Relaxed structures: BaCaTi2O6

One point defect at a time was put into BaCaTi2O6: O vacancy (site 3 of 4); Ti vacancy (5-fold site). The perfect cell has 30 atoms. Its lattice was held, and the atoms relaxed.

BaCaTi2O6 (P4mm), relaxed in PBE (Quantum ESPRESSO):
{"group": "P4mm", "cell": {"a": 3.89, "c": 8.633}, "sites": [["Ba", "1a", 0, 0, 0.5257], ["Ca", "1a", 0, 0, 0.0471], ["O", "1b", 0.5, 0.5, 0.4651], ["O", "1b", 0.5, 0.5, 0.9952], ["O", "2c", 0, 0.5, 0.2205], ["O", "2c", 0, 0.5, 0.751], ["Ti", "1b", 0.5, 0.5, 0.2559], ["Ti", "1b", 0.5, 0.5, 0.79]]}

A neutral O vacancy (site 3 of 4) in BaCaTi2O6 (P4mm), 30-atom cell, spin-polarized, relaxed in PBE (Quantum ESPRESSO):
{"group": "Cmm2", "cell": {"a": 5.501, "b": 16.504, "c": 8.633}, "sites": [["Ba", "2a", 0, 0, 0.5435], ["Ba", "4e", 0, 0.3336, 0.5153], ["Ca", "2a", 0, 0, 0.0244], ["Ca", "4e", 0, 0.3313, 0.0431], ["O", "2b", 0, 0.5, 0.4474], ["O", "4c", 0.25, 0.25, 0.2438], ["O", "4c", 0.25, 0.25, 0.7319], ["O", "4e", 0, 0.1549, 0.4637], ["O", "4e", 0, 0.1886, 0.9958], ["O", "8f", 0.2492, 0.4165, 0.1963], ["O", "8f", 0.2494, 0.0837, 0.7862], ["Ti", "2b", 0, 0.5, 0.2378], ["Ti", "2b", 0, 0.5, 0.8042], ["Ti", "4e", 0, 0.1649, 0.2529], ["Ti", "4e", 0, 0.1714, 0.7944]]}

A neutral Ti vacancy (5-fold site) in BaCaTi2O6 (P4mm), 30-atom cell, spin-polarized, relaxed in PBE (Quantum ESPRESSO) (doubtful: the result may have an error that comes from the set-up or the analysis):
{"group": "Cmm2", "cell": {"a": 5.501, "b": 16.504, "c": 8.633}, "sites": [["Ba", "2a", 0, 0, 0.5698], ["Ba", "4e", 0, 0.336, 0.5064], ["Ca", "2a", 0, 0, 0.0064], ["Ca", "4e", 0, 0.3538, 0.0072], ["O", "2b", 0, 0.5, 0.4467], ["O", "2b", 0, 0.5, 0.9845], ["O", "4c", 0.25, 0.25, 0.2714], ["O", "4c", 0.25, 0.25, 0.7192], ["O", "4e", 0, 0.1472, 0.4581], ["O", "4e", 0, 0.207, 0.007], ["O", "8f", 0.2085, 0.0903, 0.8025], ["O", "8f", 0.248, 0.416, 0.1924], ["Ti", "2b", 0, 0.5, 0.2393], ["Ti", "4e", 0, 0.1685, 0.2525], ["Ti", "4e", 0, 0.1829, 0.8069]]}
